Relaxed structures: YB2

In YB2, a fraction x of the Y atoms was replaced by Sc. Every composition used one cell of 12 atoms with 4 of these sites, and the atoms and the lattice relaxed.

YScB4 (Pmmm), relaxed in PBEsol (VASP):
{"group": "Pmmm", "cell": {"a": 3.201, "b": 3.667, "c": 5.56}, "sites": [["B", "2r", 0, 0.5, 0.3238], ["B", "2t", 0.5, 0.5, 0.1601], ["Sc", "1a", 0, 0, 0], ["Y", "1d", 0.5, 0, 0.5]]}

YScB4 (Pmmm), relaxed in LDA (GPAW):
{"group": "Pmmm", "cell": {"a": 3.17, "b": 3.634, "c": 5.51}, "sites": [["B", "2r", 0, 0.5, 0.3232], ["B", "2t", 0.5, 0.5, 0.16], ["Sc", "1a", 0, 0, 0], ["Y", "1d", 0.5, 0, 0.5]]}
